Relaxed structures: CrMoN2

Biaxial strain was applied to CrMoN2 in the (001) plane. Positive strain is tensile. Indices refer to the conventional cell of the ordered crystal (Pmm2). On the hexagonal axes of the simpler crystal in which Mo and Cr aren't told apart, (001) is of the type {10-10}. The atoms and the rest of the lattice relaxed, so that the only stress is the imposed one.

CrMoN2 (Pmm2), -1% biaxial strain in the (001) plane, relaxed in PBE (Quantum ESPRESSO):
{"group": "Pmm2", "cell": {"a": 2.703, "b": 2.766, "c": 4.84}, "sites": [["Cr", "1d", 0.5, 0.5, 0.4953], ["Mo", "1c", 0.5, 0, 0.0043], ["N", "1a", 0, 0, 0.3444], ["N", "1b", 0, 0.5, 0.8226]]}

CrMoN2 (Pmm2), +1% biaxial strain in the (001) plane, relaxed in PBE (Quantum ESPRESSO):
{"group": "Pmm2", "cell": {"a": 2.758, "b": 2.822, "c": 4.783}, "sites": [["Cr", "1d", 0.5, 0.5, 0.4958], ["Mo", "1c", 0.5, 0, 0.0035], ["N", "1a", 0, 0, 0.3428], ["N", "1b", 0, 0.5, 0.8245]]}

CrMoN2 (Pmm2), +2% biaxial strain in the (001) plane, relaxed in PBE (Quantum ESPRESSO):
{"group": "Pmm2", "cell": {"a": 2.785, "b": 2.85, "c": 4.758}, "sites": [["Cr", "1d", 0.5, 0.5, 0.4961], ["Mo", "1c", 0.5, 0, 0.0033], ["N", "1a", 0, 0, 0.3421], ["N", "1b", 0, 0.5, 0.8252]]}

CrMoN2 (Pmm2), +2% biaxial strain in the (001) plane, other dimensions held, relaxed in PBE (Quantum ESPRESSO):
{"group": "Pmm2", "cell": {"a": 2.785, "b": 2.85, "c": 4.811}, "sites": [["Cr", "1d", 0.5, 0.5, 0.4958], ["Mo", "1c", 0.5, 0, 0.0037], ["N", "1a", 0, 0, 0.3417], ["N", "1b", 0, 0.5, 0.8254]]}
